Relaxed structures: ZnSiO3

The amount of N in ZnSiO3 was varied, by putting it in place of one O atom (site 1 of 3) in cells of 35, 20 and 10 atoms. In each cell the atoms and the lattice relaxed.

ZnSiO3 (R3m), relaxed in HSE06 (VASP):
{"group": "R3m", "cell": {"a": 3.13, "c": 16.625}, "sites": [["O", "3a", 0, 0, 0.027], ["O", "3a", 0, 0, 0.5941], ["O", "3a", 0, 0, 0.794], ["Si", "3a", 0, 0, 0.694], ["Zn", "3a", 0, 0, 0.194]]}

ZnSiO3 (R3m), relaxed in vdW-DF2 (VASP):
{"group": "R3m", "cell": {"a": 3.225, "c": 16.958}, "sites": [["O", "3a", 0, 0, 0.0268], ["O", "3a", 0, 0, 0.5942], ["O", "3a", 0, 0, 0.7938], ["Si", "3a", 0, 0, 0.694], ["Zn", "3a", 0, 0, 0.1942]]}

N substituting for O (site 1 of 3) in ZnSiO3 (R3m), 4.76% N, spin-polarized, relaxed in HSE06 (VASP):
{"group": "R3", "cell": {"a": 8.283, "c": 16.655}, "sites": [["N", "3a", 0, 0, 0.7411], ["O", "3a", 0, 0, 0.3081], ["O", "3a", 0, 0, 0.5083], ["O", "9b", 0.0457, 0.2379, 0.1747], ["O", "9b", 0.046, 0.2381, 0.9753], ["O", "9b", 0.048, 0.237, 0.408], ["O", "9b", 0.1415, 0.7117, 0.7413], ["O", "9b", 0.1424, 0.7138, 0.5087], ["O", "9b", 0.1427, 0.7144, 0.3079], ["Si", "3a", 0, 0, 0.4082], ["Si", "9b", 0.0466, 0.238, 0.075], ["Si", "9b", 0.1415, 0.7145, 0.4083], ["Zn", "3a", 0, 0, 0.9095], ["Zn", "9b", 0.0477, 0.238, 0.5747], ["Zn", "9b", 0.1432, 0.7144, 0.9081]]}

N substituting for O (site 1 of 3) in ZnSiO3 (R3m), 4.76% N, spin-polarized, relaxed in PBEsol (VASP):
{"group": "R3", "cell": {"a": 8.292, "c": 16.639}, "sites": [["N", "3a", 0, 0, 0.7413], ["O", "3a", 0, 0, 0.3072], ["O", "3a", 0, 0, 0.5093], ["O", "9b", 0.0463, 0.2375, 0.1757], ["O", "9b", 0.047, 0.2382, 0.9741], ["O", "9b", 0.0478, 0.2374, 0.4077], ["O", "9b", 0.1415, 0.7142, 0.5099], ["O", "9b", 0.1419, 0.713, 0.7409], ["O", "9b", 0.1429, 0.7149, 0.3068], ["Si", "3a", 0, 0, 0.4083], ["Si", "9b", 0.047, 0.2381, 0.0749], ["Si", "9b", 0.1433, 0.7141, 0.4084], ["Zn", "3a", 0, 0, 0.9091], ["Zn", "9b", 0.0476, 0.238, 0.5751], ["Zn", "9b", 0.1433, 0.7144, 0.9084]]}

N substituting for O (site 1 of 3) in ZnSiO3 (R3m), 4.76% N, spin-polarized, relaxed in r2SCAN (VASP):
{"group": "R3", "cell": {"a": 8.275, "c": 16.656}, "sites": [["N", "3a", 0, 0, 0.7412], ["O", "3a", 0, 0, 0.3077], ["O", "3a", 0, 0, 0.5087], ["O", "9b", 0.0459, 0.2378, 0.1751], ["O", "9b", 0.0464, 0.2382, 0.9749], ["O", "9b", 0.048, 0.2372, 0.4079], ["O", "9b", 0.1417, 0.7122, 0.7412], ["O", "9b", 0.1421, 0.7139, 0.5091], ["O", "9b", 0.1427, 0.7145, 0.3075], ["Si", "3a", 0, 0, 0.4082], ["Si", "9b", 0.0468, 0.2381, 0.0749], ["Si", "9b", 0.1421, 0.7143, 0.4083], ["Zn", "3a", 0, 0, 0.9096], ["Zn", "9b", 0.0476, 0.238, 0.5748], ["Zn", "9b", 0.1433, 0.7143, 0.9082]]}

N substituting for O (site 1 of 3) in ZnSiO3 (R3m), 4.76% N, spin-polarized, relaxed in vdW-DF2 (VASP):
{"group": "R3", "cell": {"a": 8.52, "c": 17.011}, "sites": [["N", "3a", 0, 0, 0.2587], ["O", "3a", 0, 0, 0.4921], ["O", "3a", 0, 0, 0.6917], ["O", "9b", 0.0463, 0.8081, 0.9257], ["O", "9b", 0.0476, 0.809, 0.158], ["O", "9b", 0.0481, 0.8101, 0.3587], ["O", "9b", 0.1421, 0.4291, 0.4922], ["O", "9b", 0.1422, 0.4287, 0.6912], ["O", "9b", 0.1437, 0.4292, 0.2589], ["Si", "3a", 0, 0, 0.5918], ["Si", "9b", 0.0474, 0.8102, 0.2584], ["Si", "9b", 0.1426, 0.4282, 0.5917], ["Zn", "3a", 0, 0, 0.0898], ["Zn", "9b", 0.0477, 0.8098, 0.7584], ["Zn", "9b", 0.1429, 0.4284, 0.0918]]}

N substituting for O (site 1 of 3) in ZnSiO3 (R3m), 8.33% N, spin-polarized, relaxed in HSE06 (VASP):
{"group": "R3m", "cell": {"a": 6.263, "c": 16.679}, "sites": [["N", "3a", 0, 0, 0.5271], ["O", "3a", 0, 0, 0.0947], ["O", "3a", 0, 0, 0.2931], ["O", "9b", 0.0013, 0.5006, 0.0936], ["O", "9b", 0.0032, 0.5016, 0.5269], ["O", "9b", 0.1668, 0.3336, 0.6279], ["Si", "3a", 0, 0, 0.1939], ["Si", "9b", 0.1676, 0.3352, 0.5274], ["Zn", "3a", 0, 0, 0.6943], ["Zn", "9b", 0.0001, 0.5001, 0.6939]]}

N substituting for O (site 1 of 3) in ZnSiO3 (R3m), 8.33% N, spin-polarized, relaxed in PBEsol (VASP):
{"group": "R3m", "cell": {"a": 6.264, "c": 16.667}, "sites": [["N", "3a", 0, 0, 0.473], ["O", "3a", 0, 0, 0.7056], ["O", "3a", 0, 0, 0.9064], ["O", "9b", 0.0001, 0.5001, 0.9076], ["O", "9b", 0.0014, 0.5007, 0.7044], ["O", "9b", 0.1677, 0.3355, 0.8066], ["Si", "3a", 0, 0, 0.8059], ["Si", "9b", 0.1669, 0.3338, 0.1393], ["Zn", "3a", 0, 0, 0.3064], ["Zn", "9b", 0.1667, 0.3334, 0.639]]}

N substituting for O (site 1 of 3) in ZnSiO3 (R3m), 8.33% N, spin-polarized, relaxed in r2SCAN (VASP):
{"group": "R3m", "cell": {"a": 6.255, "c": 16.685}, "sites": [["N", "3a", 0, 0, 0.4729], ["O", "3a", 0, 0, 0.7065], ["O", "3a", 0, 0, 0.9057], ["O", "9b", 0.0007, 0.5003, 0.7051], ["O", "9b", 0.1671, 0.3342, 0.2402], ["O", "9b", 0.1681, 0.3363, 0.8065], ["Si", "3a", 0, 0, 0.8061], ["Si", "9b", 0.001, 0.5005, 0.806], ["Zn", "3a", 0, 0, 0.3058], ["Zn", "9b", 0.1667, 0.3334, 0.6393]]}

N substituting for O (site 1 of 3) in ZnSiO3 (R3m), 8.33% N, spin-polarized, relaxed in vdW-DF2 (VASP):
{"group": "R3m", "cell": {"a": 6.435, "c": 17.051}, "sites": [["N", "3a", 0, 0, 0.4728], ["O", "3a", 0, 0, 0.7073], ["O", "3a", 0, 0, 0.905], ["O", "9b", 0.0007, 0.5003, 0.7056], ["O", "9b", 0.1674, 0.3348, 0.2396], ["O", "9b", 0.1684, 0.3369, 0.8067], ["Si", "3a", 0, 0, 0.8061], ["Si", "9b", 0.1669, 0.3338, 0.1393], ["Zn", "3a", 0, 0, 0.3052], ["Zn", "9b", 0.1668, 0.3336, 0.6393]]}

N substituting for O (site 1 of 3) in ZnSiO3 (R3m), 16.7% N, spin-polarized, relaxed in HSE06 (VASP):
10
Lattice="1.568 -2.7159 0 1.568 2.7159 0 0 1.8106 11.1522" pbc="T T T"
O 1.568 -0.905 1.203
Zn 1.568 0.905 2.312
O 1.568 2.716 3.42
N 1.568 0.905 5.127
Si 1.568 2.716 5.119
O 1.568 2.716 6.819
Zn 1.568 -0.905 7.925
O 1.568 0.905 9.033
O 1.568 -0.905 10.7
Si 1.568 0.905 10.695

N substituting for O (site 1 of 3) in ZnSiO3 (R3m), 16.7% N, spin-polarized, relaxed in PBEsol (VASP):
10
Lattice="1.5655 -2.7116 0 1.5655 2.7116 0 0 1.8077 11.1581" pbc="T T T"
O 1.566 -0.904 1.218
Zn 1.566 0.904 2.32
O 1.566 2.712 3.392
N 1.566 0.904 5.129
Si 1.566 2.712 5.12
O 1.566 2.712 6.851
Zn 1.566 -0.904 7.92
O 1.566 0.904 9.024
O 1.566 -0.904 10.709
Si 1.566 0.904 10.702

N substituting for O (site 1 of 3) in ZnSiO3 (R3m), 16.7% N, spin-polarized, relaxed in r2SCAN (VASP):
10
Lattice="1.5652 -2.711 0 1.5652 2.711 0 0 1.8073 11.1581" pbc="T T T"
O 1.565 -0.904 1.209
Zn 1.565 0.904 2.315
O 1.565 2.711 3.41
N 1.565 0.904 5.13
Si 1.565 2.711 5.121
O 1.565 2.711 6.834
Zn 1.565 -0.904 7.926
O 1.565 0.904 9.033
O 1.565 -0.904 10.706
Si 1.565 0.904 10.701

N substituting for O (site 1 of 3) in ZnSiO3 (R3m), 16.7% N, spin-polarized, relaxed in vdW-DF2 (VASP):
10
Lattice="1.6066 -2.7827 0 1.6066 2.7827 0 0 1.8551 11.4308" pbc="T T T"
O 1.607 -0.928 1.224
Zn 1.607 0.928 2.364
O 1.607 2.783 3.501
Si 1.607 2.783 5.246
N 1.607 0.928 5.256
O 1.607 2.783 6.993
Zn 1.607 -0.928 8.123
O 1.607 0.928 9.269
O 1.607 -0.928 10.971
Si 1.607 0.928 10.963
